ZrTiGe2Si2 (C2/m)

The starting structure is that of TiSi2 (Immm), with 1/2 of the Ti replaced by Zr and 1/2 of the Si replaced by Ge in one ordered arrangement.

Method
We optimised the atoms and lattice with plane-wave PBEsol, keeping the symmetry. For comparison we relaxed it with the machine-learned potential PET-OMAD-S.

Computing times, on virtual CPUs of a shared AMD EPYC server
Method | k-points | One run
PBEsol | 12×12×6 | 62 s on 1 CPU
r2SCAN | 12×12×6 | 87 s on 1 CPU
HSE06 | 10×10×5 | 54 s on 6 CPUs
PET-OMAD-S | n/a | under 1 s on 1 CPU
PBEsol+DMFT (w2dynamics) | 12×12×6 | not given
One run is the wall time to compute the 6-atom cell from scratch, at fixed geometry with those k-points, plus any analysis of its bands, orbitals and charges, which differs between methods. DMFT's k-points and times are for primitive cells, which can have fewer atoms, and one run covers its bands and all the iterations of its loop.

The plasma energy is the unscreened one, from the bands' slopes on the Fermi surface, which was sampled on a fine grid of its own, and not on the k-mesh. It is not the plasmon's energy, which is shifted by transitions between bands. Among metals that have been measured, Drude fits to optical data mostly come within 10% of such values for simple and noble metals. They are up to about 40% lower for transition metals and their compounds, and lower still for strongly correlated ones. The mean over directions is a root mean square. The product ρλ of resistivity and mean free path follows from the Fermi surface alone, which was sampled on a fine grid of its own, and not on the k-mesh. It assumes one mean free path λ for all electrons, and gives neither ρ nor λ by itself. The smaller it is, the less resistivity a thin film's or wire's surfaces add. As a guide to real films it is rough: among metals that have been measured, fits to resistivity against thickness match it for some, and are larger for most, at times tenfold. The mean over directions is a harmonic one.

Properties
Property | PBEsol | PET-OMAD-S
Formation energy (eV/atom) | −0.396 | −0.406
Volume per atom (Å³) | 15.94 | 15.97
Drude plasma energy (mean over directions), in eV | 5.63 | n/a
Resistivity times mean free path, ρλ (mean over directions), in 10⁻¹⁶ Ω m² | 10.2 | n/a

It has no band gap in PBEsol. It has none in HSE06 either. r2SCAN in a DFT program disagrees on the formation energy, giving −0.247 eV/atom. Dynamical mean-field theory (PBEsol+DMFT in w2dynamics; U = 3.7 eV and J = 0.57 eV on Ti d) describes the paramagnet at 600 K. Such results depend on U and J. The paramagnet is a Fermi liquid. It has a mass enhancement of 1.1 and no large unscreened d moment.

Stability
At 0 K, PET-OMAD-S finds no imaginary vibration in a supercell of 48 atoms.

Structure
The crystal is monoclinic (C2/m). Its primitive cell in POSCAR format:
ZrTiGe2Si2
1.0
4.7395 -1.5452 0.0389
4.7395 1.5452 0.0389
-2.6338 0 6.508
Si Ti Ge Zr
2 1 2 1
Direct
0.3299 0.3299 0.6712
0.6701 0.6701 0.3288
0 0 0
0.6694 0.6694 0.8397
0.3306 0.3306 0.1603
0 0 0.5